Crystal record: BaHoFe4O7 (P21)

The starting structure is Materials Project mp-1194202.

Method
VASP relaxed the atoms and the lattice in PBE+U, with PBE PAW potentials (O, Fe_pv, Ba_sv_GW, Ho_3), a 520 eV cutoff, Gaussian smearing of 0.05 eV, U = 5.3 eV on Fe d and 4×3×4 k-points along the computed cell's own vectors. r2SCAN was run once at that geometry, with no U, from the same starting spins. The spins are collinear and spin–orbit coupling is left out, so no moment has an orbital part. An atom's moment is the part within a sphere round it, so the atoms' moments needn't add up to the cell's. In a test, such moments on V to Ni lay typically 0.2 to 0.4 μB from measured ordered moments. In a test, a search of spin orders like the one below ended with antiparallel spins for three in four known antiferromagnets, and with parallel ones for seven in eight ferromagnets.

Computing times, on virtual CPUs of a shared server
Method | k-points | Work | Runs | Total CPU time
PBE+U (VASP) | 4×3×4 | 1 cell of 26 atoms, relaxed | 14 | 46 h
r2SCAN (VASP) | 4×3×4 | 1 cell of 26 atoms, fixed geometry | 1 | 2.9 h
A total includes any relaxation, mostly from another method's geometry, and further runs for band edges, spin states, other properties or references, whose cells and meshes can differ.

The 4f electrons of Ho are frozen in the core, as in Ho³⁺, so no computed moment includes theirs. By Hund's rules the free ion has 10 μB, from spin and orbit together, and a crystal's field can lower that. The PBE+U formation energy is against the pure elements, each relaxed by the same method but with no U on Fe. It includes the fitted corrections of Wang et al. (2021) that the Materials Project uses: −0.687 eV for each O and −2.256 eV for each Fe. In a test on known compounds, such values lay typically 0.05 eV per atom from measured enthalpies, and over 0.18 in one case of ten. It doesn't show whether the crystal is stable against other compounds.

Structure
The crystal is monoclinic (P21). Its 26-atom cell in fractional coordinates:
a, b, c = 6.348, 9.224, 6.366 Å; α, β, γ = 90°, 91.3°, 90°
O 0.2217 0.9909 0.2447
O 0.7783 0.4909 0.7553
O 0.2419 0.498 0.2184
O 0.7581 0.998 0.7816
O 0.5647 0.2137 0.4387
O 0.4353 0.7137 0.5613
O 0.967 0.2401 0.0385
O 0.033 0.7401 0.9615
O 0.4555 0.2736 0.9269
O 0.5445 0.7736 0.0731
O 0.0436 0.2743 0.527
O 0.9564 0.7743 0.473
O 0.761 0.4938 0.261
O 0.239 0.9938 0.739
Fe 0.006 0.3727 0.2638
Fe 0.994 0.8727 0.7362
Fe 0.2836 0.1306 0.493
Fe 0.7164 0.6306 0.507
Fe 0.2439 0.1243 0.0028
Fe 0.7561 0.6243 0.9972
Fe 0.5023 0.3597 0.2148
Fe 0.4977 0.8597 0.7852
Ba 0.7783 0.9987 0.2356
Ba 0.2217 0.4987 0.7644
Ho 0.2487 0.7505 0.2582
Ho 0.7513 0.2505 0.7418

Spin moments in μB, without the 4f electrons of Ho, in the same order of atoms:
PBE+U: −0.07 −0.07 0.16 0.16 0.00 0.00 0.11 0.11 0.01 0.01 0.10 0.10 0.10 0.10 4.18 4.18 −3.66 −3.66 −3.64 −3.64 3.68 3.68 0.00 0.00 0.02 0.02
r2SCAN: −0.14 −0.14 0.23 0.23 0.00 0.00 0.12 0.12 0.02 0.02 0.08 0.08 0.10 0.10 3.90 3.90 −3.50 −3.50 −3.42 −3.42 3.56 3.56 0.00 0.00 0.02 0.02

Results
Property | Method and value
Net spin moment of the 26-atom cell, without the 4f electrons of Ho | PBE+U gives 2.00 μB, r2SCAN gives 2.00 μB
Formation energy | PBE+U gives −2.271 eV/atom
Volume | PBE+U gives 14.33 Å³ per atom

In PBE+U the state given has antiparallel spins that don't cancel, and a gap at the computed k-points. Its spins started with sizes of 5 μB on Fe. The crystal was first relaxed from a start with parallel spins, and two other patterns of signs were then tried at that geometry. The lower lay 52 meV per atom of Fe below the first state, so it was relaxed in its turn and is the one given. The first had parallel spins, with a net moment of 34.00 μB for this cell. An order that wasn't tried may lie lower. The relaxation kept the symmetry of the atoms and their starting spins. Any distortions of under 0.02 Å were then averaged out.